Relaxed structures: ZrNbC2

One point defect at a time was put into ZrNbC2: C vacancy; Nb-on-Zr antisite; Nb vacancy. The perfect cell has 28 atoms. Its lattice was held, and the atoms relaxed.

A neutral C vacancy in ZrNbC2 (R-3m), 28-atom cell, relaxed in r2SCAN (VASP):
{"group": "R3", "cell": {"a": 8.573, "c": 15.944}, "sites": [["C", "3a", 0, 0, 0.2456], ["C", "9b", 0.0461, 0.8074, 0.913], ["C", "9b", 0.0485, 0.8092, 0.4205], ["C", "9b", 0.139, 0.427, 0.2459], ["C", "9b", 0.1418, 0.4266, 0.7537], ["Nb", "3a", 0, 0, 0.4989], ["Nb", "9b", 0.0437, 0.8059, 0.1659], ["Nb", "9b", 0.1288, 0.4163, 0.5036], ["Zr", "3a", 0, 0, 0], ["Zr", "9b", 0.0459, 0.8022, 0.6634], ["Zr", "9b", 0.1417, 0.4291, 0.0012]]}

A neutral Nb-on-Zr antisite in ZrNbC2 (R-3m), 28-atom cell, relaxed in r2SCAN (VASP):
{"group": "R-3", "cell": {"a": 8.573, "c": 15.944}, "sites": [["C", "6c", 0, 0, 0.2459], ["C", "18f", 0.046, 0.8128, 0.9141], ["C", "18f", 0.0475, 0.8092, 0.4205], ["Nb", "3a", 0, 0, 0], ["Nb", "3b", 0, 0, 0.5], ["Nb", "18f", 0.0467, 0.8094, 0.1662], ["Zr", "18f", 0.0483, 0.809, 0.6667]]}

A neutral Nb-on-Zr antisite in ZrNbC2 (R-3m), 28-atom cell, relaxed in PBEsol (Quantum ESPRESSO):
{"group": "R-3", "cell": {"a": 8.5, "c": 15.812}, "sites": [["C", "6c", 0, 0, 0.246], ["C", "18f", 0.046, 0.8127, 0.9141], ["C", "18f", 0.0476, 0.8093, 0.4205], ["Nb", "3a", 0, 0, 0], ["Nb", "3b", 0, 0, 0.5], ["Nb", "18f", 0.0465, 0.809, 0.1665], ["Zr", "18f", 0.0483, 0.8092, "2/3"]]}
